Relaxed structures: Li2SrTa2O7

In Li2SrTa2O7, every Sr atom was replaced by Mg or Ba. Each began in the structure of Li2SrTa2O7, and the atoms and the lattice relaxed within its symmetry.

Li2SrTa2O7 (I4/mmm), relaxed in PBEsol (VASP):
{"group": "I4/mmm", "cell": {"a": 3.947, "c": 18.166}, "sites": [["Li", "4d", 0, 0.5, 0.25], ["O", "2b", 0, 0, 0.5], ["O", "4e", 0, 0, 0.2815], ["O", "8g", 0, 0.5, 0.1041], ["Sr", "2a", 0, 0, 0], ["Ta", "4e", 0, 0, 0.3852]]}

Li2SrTa2O7 (I4/mmm), relaxed in r2SCAN+rVV10 (VASP):
{"group": "I4/mmm", "cell": {"a": 3.952, "c": 17.98}, "sites": [["Li", "4d", 0, 0.5, 0.25], ["O", "2b", 0, 0, 0.5], ["O", "4e", 0, 0, 0.2793], ["O", "8g", 0, 0.5, 0.1057], ["Sr", "2a", 0, 0, 0], ["Ta", "4e", 0, 0, 0.3836]]}

Li2MgTa2O7 (I4/mmm), unstable to distortion according to a learned potential, relaxed in PBEsol (VASP):
{"group": "I4/mmm", "cell": {"a": 3.904, "c": 18.155}, "sites": [["Li", "4d", 0, 0.5, 0.25], ["Mg", "2a", 0, 0, 0], ["O", "2b", 0, 0, 0.5], ["O", "4e", 0, 0, 0.2847], ["O", "8g", 0, 0.5, 0.0968], ["Ta", "4e", 0, 0, 0.3894]]}

Li2BaTa2O7 (I4/mmm), relaxed in r2SCAN+rVV10 (VASP):
{"group": "I4/mmm", "cell": {"a": 3.99, "c": 17.947}, "sites": [["Ba", "2a", 0, 0, 0], ["Li", "4d", 0, 0.5, 0.25], ["O", "2b", 0, 0, 0.5], ["O", "4e", 0, 0, 0.2763], ["O", "8g", 0, 0.5, 0.1115], ["Ta", "4e", 0, 0, 0.3801]]}

Li2BaTa2O7 (I4/mmm), held on the lattice of Li2SrTa2O7, relaxed in PBEsol (VASP):
{"group": "I4/mmm", "cell": {"a": 3.947, "c": 18.166}, "sites": [["Ba", "2a", 0, 0, 0], ["Li", "4d", 0, 0.5, 0.25], ["O", "2b", 0, 0, 0.5], ["O", "4e", 0, 0, 0.2786], ["O", "8g", 0, 0.5, 0.1093], ["Ta", "4e", 0, 0, 0.3816]]}
